Relaxed structures: W3Ge2Si4

The amount of Ga in W3Ge2Si4 was varied, by putting it in place of one Si atom (next to 1 Ge, 4 Si and 5 W) in cells of 36, 18 and 9 atoms. In each cell the atoms and the lattice relaxed.

Ga substituting for Si (next to 1 Ge, 4 Si and 5 W) in W3Ge2Si4 (C2/m), 6.25% Ga, relaxed in PBEsol:
36
Lattice="-5.2195 2.2933 -4.4761 6.9272 2.2893 -4.5521 0.003 -9.1589 0.0038" pbc="T T T"
W 1.708 2.289 -9.026
Ge 0.816 -4.577 -8.027
Ge 0.814 0.003 -8.024
Si -0.051 -2.296 -6.979
Si -0.057 2.302 -6.983
Si 2.604 -2.288 -6.559
Si 2.608 2.291 -6.571
W -0.918 -4.572 -5.968
W 5.143 -2.288 -6.043
W -0.924 -0.001 -6.007
Ge 1.757 -4.589 -5.498
Ge 1.755 0.013 -5.502
Si 4.366 -4.577 -5.031
Si -1.713 -2.286 -4.985
Si 4.364 -0.002 -5.031
Si -1.718 2.291 -4.985
W 0.854 -2.287 -4.52
W 0.809 2.29 -4.522
Ga 3.438 -6.869 -4.056
Si -2.65 -4.577 -3.997
Si 3.423 -2.289 -4.037
Si -2.649 0.003 -4.001
Ge -0.041 -4.577 -3.508
Ge -0.036 0 -3.519
W -3.437 -6.864 -2.977
W 2.626 -4.539 -2.997
W -3.433 -2.29 -2.977
W 2.627 -0.04 -2.998
Si -0.892 -6.867 -2.467
Si -0.893 -2.288 -2.466
Si 1.773 -6.869 -2.065
Si 1.751 -2.29 -2.043
W -1.759 0.001 -1.528
Ge 0.897 -4.582 -0.992
Ge 0.893 0.004 -0.998
W 0.006 -6.866 -0.002

Ga substituting for Si (next to 1 Ge, 4 Si and 5 W) in W3Ge2Si4 (C2/m), 12.5% Ga, relaxed in PBEsol:
18
Lattice="0.8637 4.5841 -4.5264 0.8643 -4.583 -4.5252 -6.0827 2.2921 0.0487" pbc="T T T"
Ge 0.833 0 -8.043
W -2.589 2.257 -7.488
Si -0.038 2.301 -7
Si -3.459 0.001 -6.54
W -0.887 0.003 -6.046
Ge -4.316 2.284 -5.468
Si -1.706 -2.292 -4.998
Si -1.701 2.293 -5.002
W 0.819 -2.29 -4.532
W -5.216 4.583 -4.488
Ga -2.635 0 -4.027
Si -2.647 4.585 -4.008
Ge -0.032 0.002 -3.522
W -3.451 2.328 -2.962
Si -0.905 2.284 -2.474
Si -4.31 -0.001 -2.029
W -1.773 -0.002 -1.459
Ge -5.18 2.301 -0.941

Ga substituting for Si (next to 1 Ge, 4 Si and 5 W) in W3Ge2Si4 (C2/m), 25% Ga, relaxed in PBEsol:
9
Lattice="0 4.5826 0 -0.8869 0 4.5541 6.1074 -2.2913 -0.0752" pbc="T T T"
Ga 2.594 2.291 0.428
Ge 5.205 2.291 0.949
W 1.75 0 1.539
Si 4.316 0 1.988
Si 0.897 2.291 2.45
W 3.48 2.291 2.994
Ge 0.035 0 3.568
Si 2.648 0 4.012
W 5.177 0 4.466
